Relaxed structures: Ca3AuSn3Ge2

Films of Ca3AuSn3Ge2 with (10-10) faces were cut to different thicknesses. Each has the bulk's composition, and bare surfaces. Indices refer to the conventional cell of the ordered crystal (P-62m). The in-plane lattice was held at the bulk's, and all atoms relaxed.

Ca3AuSn3Ge2 (P-62m), relaxed in PBEsol:
{"group": "P-62m", "cell": {"a": 7.525, "c": 4.412}, "sites": [["Au", "1a", 0, 0, 0], ["Ca", "3f", 0, 0.4058, 0], ["Ge", "2d", "1/3", "2/3", 0.5], ["Sn", "3g", 0, 0.7468, 0.5]]}

The (10-10) surface of Ca3AuSn3Ge2 (P-62m), 6.5 Å film, relaxed in r2SCAN:
9
Lattice="7.584 0 0 0 4.4576 0 0 0 18.2951" pbc="T T F"
Ca 5.49 0 6.641
Ge 7.494 2.229 6.951
Sn 2.681 2.229 7.57
Ca 0.698 0 9.148
Au 3.817 0 9.148
Sn 5.865 2.229 9.148
Sn 2.681 2.229 10.725
Ge 7.494 2.229 11.344
Ca 5.49 0 11.655

The (10-10) surface of Ca3AuSn3Ge2 (P-62m), 6.5 Å film, relaxed in PBEsol:
9
Lattice="7.5257 0 0 0 4.4115 0 0 0 18.2951" pbc="T T F"
Ca 5.442 0 6.644
Ge 7.441 2.206 6.96
Sn 2.684 2.206 7.566
Ca 0.683 0 9.148
Au 3.79 0 9.148
Sn 5.785 2.206 9.148
Sn 2.684 2.206 10.729
Ge 7.441 2.206 11.335
Ca 5.442 0 11.651

The (10-10) surface of Ca3AuSn3Ge2 (P-62m), 13.0 Å film, relaxed in r2SCAN:
18
Lattice="7.584 0 0 0 4.4576 0 0 0 24.8142" pbc="T T F"
Ca 5.475 0 6.689
Ge 7.492 2.229 7.113
Sn 2.733 2.229 7.354
Au 3.753 0 9.115
Ca 0.722 0 9.159
Sn 5.777 2.229 9.29
Sn 2.812 2.229 10.678
Ge 0.021 2.229 11.411
Ca 5.341 0 11.839
Ca 1.549 0 12.975
Ge 3.813 2.229 13.403
Sn 6.604 2.229 14.136
Sn 1.985 2.229 15.524
Ca 4.514 0 15.655
Au 7.545 0 15.699
Sn 6.525 2.229 17.46
Ge 3.7 2.229 17.701
Ca 1.683 0 18.125

The (10-10) surface of Ca3AuSn3Ge2 (P-62m), 13.0 Å film, relaxed in PBEsol:
18
Lattice="7.5257 0 0 0 4.4115 0 0 0 24.8142" pbc="T T F"
Ca 5.444 0 6.718
Ge 7.453 2.206 7.144
Sn 2.745 2.206 7.398
Au 3.737 0 9.137
Ca 0.709 0 9.188
Sn 5.706 2.206 9.292
Sn 2.773 2.206 10.698
Ge 0.009 2.206 11.415
Ca 5.291 0 11.842
Ca 1.528 0 12.972
Ge 3.771 2.206 13.399
Sn 6.536 2.206 14.117
Sn 1.943 2.206 15.523
Ca 4.472 0 15.627
Au 7.499 0 15.677
Sn 6.507 2.206 17.416
Ge 3.69 2.206 17.67
Ca 1.681 0 18.096

The (10-10) surface of Ca3AuSn3Ge2 (P-62m), 19.6 Å film, relaxed in r2SCAN:
27
Lattice="7.584 0 0 0 4.4576 0 0 0 31.3333" pbc="T T F"
Ca 5.459 0 6.645
Ge 7.462 2.229 7.075
Sn 2.715 2.229 7.337
Au 3.725 0 9.043
Ca 0.704 0 9.122
Sn 5.74 2.229 9.232
Sn 2.832 2.229 10.665
Ge 7.572 2.229 11.344
Ca 5.29 0 11.771
Ca 1.588 0 12.967
Ge 3.82 2.229 13.484
Sn 6.654 2.229 13.978
Au 0.086 0 15.667
Ca 4.574 0 15.667
Sn 1.975 2.229 15.667
Sn 6.654 2.229 17.355
Ge 3.82 2.229 17.85
Ca 1.588 0 18.366
Ca 5.29 0 19.562
Ge 7.572 2.229 19.99
Sn 2.832 2.229 20.669
Sn 5.74 2.229 22.101
Ca 0.704 0 22.211
Au 3.725 0 22.29
Sn 2.715 2.229 23.997
Ge 7.462 2.229 24.258
Ca 5.459 0 24.688

The (10-10) surface of Ca3AuSn3Ge2 (P-62m), 19.6 Å film, relaxed in PBEsol:
27
Lattice="7.5257 0 0 0 4.4115 0 0 0 31.3333" pbc="T T F"
Ca 5.428 0 6.713
Ge 7.43 2.206 7.138
Sn 2.733 2.206 7.408
Au 3.709 0 9.11
Ca 0.697 0 9.181
Sn 5.675 2.206 9.265
Sn 2.801 2.206 10.726
Ge 7.512 2.206 11.373
Ca 5.258 0 11.809
Ca 1.565 0 12.99
Ge 3.78 2.206 13.49
Sn 6.594 2.206 14.005
Au 0.066 0 15.667
Ca 4.515 0 15.667
Sn 1.943 2.206 15.667
Sn 6.594 2.206 17.328
Ge 3.78 2.206 17.843
Ca 1.565 0 18.343
Ca 5.258 0 19.524
Ge 7.512 2.206 19.961
Sn 2.801 2.206 20.608
Sn 5.675 2.206 22.068
Ca 0.697 0 22.153
Au 3.709 0 22.223
Sn 2.733 2.206 23.926
Ge 7.43 2.206 24.196
Ca 5.428 0 24.62
